Relaxed structures: BeCdSe2

In BeCdSe2, every Se atom was replaced by O or Po. Each began in the structure of BeCdSe2, and the atoms and the lattice relaxed within its symmetry.

BeCdSe2 (Pmn21), relaxed in BLYP (Quantum ESPRESSO):
{"group": "Pmn2_1", "cell": {"a": 4.025, "b": 8.265, "c": 5.747}, "sites": [["Be", "2a", 0, 0.6074, 0.9959], ["Cd", "2a", 0, 0.1472, 0.0026], ["Se", "2a", 0, 0.4084, 0.7181], ["Se", "2a", 0, 0.8468, 0.8099]]}

BeCdSe2 (Pmn21), relaxed in HISS+SOC (our DFT code):
{"group": "Pmn2_1", "cell": {"a": 3.906, "b": 8.045, "c": 5.599}, "sites": [["Be", "2a", 0, 0.6081, 0.9984], ["Cd", "2a", 0, 0.1469, 0.0003], ["Se", "2a", 0, 0.4074, 0.7196], ["Se", "2a", 0, 0.8489, 0.8082]]}

BeCdO2 (Pmn21), relaxed in HSE06 (our DFT code):
{"group": "Pmn2_1", "cell": {"a": 3.015, "b": 6.687, "c": 4.071}, "sites": [["Be", "2a", 0, 0.5993, 0.9889], ["Cd", "2a", 0, 0.1588, 0.9699], ["O", "2a", 0, 0.4353, 0.6961], ["O", "2a", 0, 0.8338, 0.8717]]}

BeCdO2 (Pmn21), relaxed in PBEsol (our DFT code):
{"group": "Pmn2_1", "cell": {"a": 2.987, "b": 6.691, "c": 4.085}, "sites": [["Be", "2a", 0, 0.5992, 0.9917], ["Cd", "2a", 0, 0.1572, 0.9666], ["O", "2a", 0, 0.4353, 0.697], ["O", "2a", 0, 0.8338, 0.8713]]}

BeCdO2 (Pmn21), relaxed in r2SCAN (our DFT code):
{"group": "Pmn2_1", "cell": {"a": 3.0, "b": 6.758, "c": 4.034}, "sites": [["Be", "2a", 0, 0.5982, 0.9906], ["Cd", "2a", 0, 0.1575, 0.9626], ["O", "2a", 0, 0.4363, 0.696], ["O", "2a", 0, 0.8331, 0.8773]]}

BeCdO2 (Pmn21), relaxed in BLYP (Quantum ESPRESSO):
{"group": "Pmn2_1", "cell": {"a": 3.074, "b": 6.777, "c": 4.238}, "sites": [["Be", "2a", 0, 0.5987, 0.9878], ["Cd", "2a", 0, 0.1568, 0.9734], ["O", "2a", 0, 0.4351, 0.6994], ["O", "2a", 0, 0.8302, 0.8659]]}

BeCdO2 (Pmn21), relaxed in HISS+SOC (our DFT code):
{"group": "Pmn2_1", "cell": {"a": 3.01, "b": 6.645, "c": 4.059}, "sites": [["Be", "2a", 0, 0.5999, 0.9885], ["Cd", "2a", 0, 0.159, 0.9717], ["O", "2a", 0, 0.4344, 0.6968], ["O", "2a", 0, 0.8348, 0.8696]]}

BeCdPo2 (Pmn21), relaxed in PBEsol (our DFT code):
{"group": "Pmn2_1", "cell": {"a": 4.369, "b": 8.891, "c": 6.242}, "sites": [["Be", "2a", 0, 0.6104, 0.0011], ["Cd", "2a", 0, 0.1466, 0.0036], ["Po", "2a", 0, 0.4032, 0.7222], ["Po", "2a", 0, 0.8543, 0.7996]]}

BeCdPo2 (Pmn21), relaxed in r2SCAN (our DFT code):
{"group": "Pmn2_1", "cell": {"a": 4.413, "b": 8.99, "c": 6.297}, "sites": [["Be", "2a", 0, 0.6105, 0.9998], ["Cd", "2a", 0, 0.1461, 0.0042], ["Po", "2a", 0, 0.4024, 0.7231], ["Po", "2a", 0, 0.8541, 0.7994]]}

BeCdPo2 (Pmn21), relaxed in HISS+SOC (our DFT code):
{"group": "Pmn2_1", "cell": {"a": 4.383, "b": 8.954, "c": 6.303}, "sites": [["Be", "2a", 0, 0.6095, 0.0003], ["Cd", "2a", 0, 0.1449, 0.0033], ["Po", "2a", 0, 0.4024, 0.7236], ["Po", "2a", 0, 0.8529, 0.7993]]}
